Trigonal Rb5CuAs2 from first principles

Rb5CuAs2 was derived from Cs5CuAs2 (R-3m) by replacing Cs by Rb.

HSE06: hybrid DFT (VASP), gave the structure
r2SCAN: meta-GGA DFT (VASP), relaxed for itself
MACE-MPA-0: machine-learned potential, relaxed for itself
r2SCAN+D3(BJ): meta-GGA DFT (VASP), at the HSE06 geometry

Computing times, on virtual CPUs of a shared Intel Xeon server
Method | k-points | One run
HSE06 (VASP) | 3×3×3 | 5.1 min on 12 CPUs
r2SCAN (VASP) | 5×5×5 | 4.7 min on 4 CPUs
r2SCAN+D3(BJ) (VASP) | 5×5×5 | 11 min on 2 CPUs
HSE12s (VASP) | 3×3×3 | 2.3 min on 16 CPUs
MACE-MPA-0 | n/a | under 1 s on 1 CPU
One run is the wall time to compute the 8-atom cell from scratch, at fixed geometry with those k-points, plus any analysis of its bands, orbitals and charges, which differs between methods. Semilocal runs correct the energies, forces and stresses of HSE06 (VASP) for a coarse k-mesh, and a single run's time leaves them out.

The HSE06 k-mesh is coarse, which can put its gap about 0.05 eV off.

The crystal is trigonal (R-3m). Its primitive cell in POSCAR format:
Rb5CuAs2
1.0
-2.9886 5.1765 0
2.9886 5.1765 0
-2.9886 -1.7255 -9.1396
Cu As Rb
1 2 5
Direct
0.5 0 0.5
0.4146 0.1708 0.7562
0.5854 0.8292 0.2438
0 0 0
0.1367 0.7265 0.5898
0.8633 0.2735 0.4102
0.2832 0.4336 0.1503
0.7168 0.5664 0.8497

Property | Method and value
Band gap (eV) | HSE06 gives 1.10, r2SCAN gives 0.91, r2SCAN+D3(BJ) gives 0.86
Formation energy (eV/atom) | HSE06 gives −0.344, r2SCAN gives −0.423, MACE-MPA-0 gives −0.278
Volume per atom (Å³) | HSE06 gives 35.35, r2SCAN gives 34.73, MACE-MPA-0 gives 35.85
Bulk modulus (GPa) | MACE-MPA-0 gives 15
Harmonic-mean electron mass (m_e) | r2SCAN gives 0.221
Harmonic-mean hole mass (m_e) | r2SCAN gives 1.30

In HSE06 the gap is indirect; the conduction edge is mainly Rb s and As s. GAM typically makes a semiconductor's gap 0.7 eV too narrow. GAM in the program VASP disagrees on the band gap, giving 0.00 eV. Local-orbital LDA in the program SIESTA disagrees on the band gap, giving 0.17 eV.

At 0 K, MACE-MPA-0 finds no imaginary vibration in a supercell of 32 atoms.